Relaxed structures: In2TeS

A uniaxial stress strained In2TeS along [001]. Positive strain is tensile. Indices refer to the conventional cell of the ordered crystal (Fmmm). The atoms and the rest of the lattice relaxed, so that the only stress is the imposed one.

In2TeS (Fmmm), unstable to distortion according to a learned potential, relaxed in PBEsol (GPAW):
{"group": "Fmmm", "cell": {"a": 6.863, "b": 11.301, "c": 11.457}, "sites": [["In", "8f", 0.25, 0.25, 0.25], ["In", "8g", 0.2346, 0, 0], ["S", "8i", 0, 0, 0.1675], ["Te", "8h", 0, 0.1879, 0.5]]}

In2TeS (Fmmm), -1.6% uniaxial strain along [001], relaxed in r2SCAN (our DFT code):
{"group": "Fmmm", "cell": {"a": 7.002, "b": 11.579, "c": 11.81}, "sites": [["In", "8f", 0.25, 0.25, 0.25], ["In", "8g", 0.2341, 0, 0], ["S", "8h", 0, 0.1633, 0], ["Te", "8i", 0, 0, 0.321]]}

In2TeS (Fmmm), -1.6% uniaxial strain along [001], relaxed in PBEsol (GPAW):
{"group": "Fmmm", "cell": {"a": 6.899, "b": 11.277, "c": 11.308}, "sites": [["In", "8f", 0.25, 0.25, 0.25], ["In", "8g", 0.2344, 0, 0], ["S", "8h", 0, 0.1698, 0], ["Te", "8i", 0, 0, 0.3121]]}

In2TeS (Fmmm), -0.8% uniaxial strain along [001], relaxed in r2SCAN (our DFT code):
{"group": "Fmmm", "cell": {"a": 6.993, "b": 11.673, "c": 11.776}, "sites": [["In", "8f", 0.25, 0.25, 0.25], ["In", "8g", 0.2342, 0, 0], ["S", "8h", 0, 0.1622, 0], ["Te", "8i", 0, 0, 0.3204]]}

In2TeS (Fmmm), -0.8% uniaxial strain along [001], relaxed in PBEsol (GPAW):
{"group": "Fmmm", "cell": {"a": 6.877, "b": 11.315, "c": 11.368}, "sites": [["In", "8f", 0.25, 0.25, 0.25], ["In", "8g", 0.2345, 0, 0], ["S", "8i", 0, 0, 0.1686], ["Te", "8h", 0, 0.1876, 0.5]]}

In2TeS (Fmmm), +0.8% uniaxial strain along [001], relaxed in r2SCAN (our DFT code):
{"group": "Fmmm", "cell": {"a": 6.975, "b": 11.721, "c": 11.861}, "sites": [["In", "8f", 0.25, 0.25, 0.25], ["In", "8g", 0.2343, 0, 0], ["S", "8i", 0, 0, 0.1601], ["Te", "8h", 0, 0.1806, 0.5]]}

In2TeS (Fmmm), +0.8% uniaxial strain along [001], relaxed in PBEsol (GPAW):
{"group": "Fmmm", "cell": {"a": 6.851, "b": 11.285, "c": 11.552}, "sites": [["In", "8f", 0.25, 0.25, 0.25], ["In", "8g", 0.2346, 0, 0], ["S", "8i", 0, 0, 0.1664], ["Te", "8h", 0, 0.1883, 0.5]]}

In2TeS (Fmmm), +1.6% uniaxial strain along [001], relaxed in r2SCAN (our DFT code):
{"group": "Fmmm", "cell": {"a": 6.967, "b": 11.695, "c": 11.955}, "sites": [["In", "8f", 0.25, 0.25, 0.25], ["In", "8g", 0.2343, 0, 0], ["S", "8i", 0, 0, 0.1591], ["Te", "8h", 0, 0.1811, 0.5]]}

In2TeS (Fmmm), +1.6% uniaxial strain along [001], relaxed in PBEsol (GPAW):
{"group": "Fmmm", "cell": {"a": 6.843, "b": 11.268, "c": 11.643}, "sites": [["In", "8f", 0.25, 0.25, 0.25], ["In", "8g", 0.2347, 0, 0], ["S", "8i", 0, 0, 0.1652], ["Te", "8h", 0, 0.1887, 0.5]]}

In2TeS (Fmmm), +1.6% uniaxial strain along [001], other dimensions held, relaxed in r2SCAN (our DFT code):
{"group": "Fmmm", "cell": {"a": 6.984, "b": 11.751, "c": 11.955}, "sites": [["In", "8f", 0.25, 0.25, 0.25], ["In", "8g", 0.2343, 0, 0], ["S", "8i", 0, 0, 0.1588], ["Te", "8h", 0, 0.1803, 0.5]]}

In2TeS (Fmmm), +1.6% uniaxial strain along [001], other dimensions held, relaxed in PBEsol (GPAW):
{"group": "Fmmm", "cell": {"a": 6.868, "b": 11.295, "c": 11.643}, "sites": [["In", "8f", 0.25, 0.25, 0.25], ["In", "8g", 0.2346, 0, 0], ["S", "8i", 0, 0, 0.1649], ["Te", "8h", 0, 0.1881, 0.5]]}
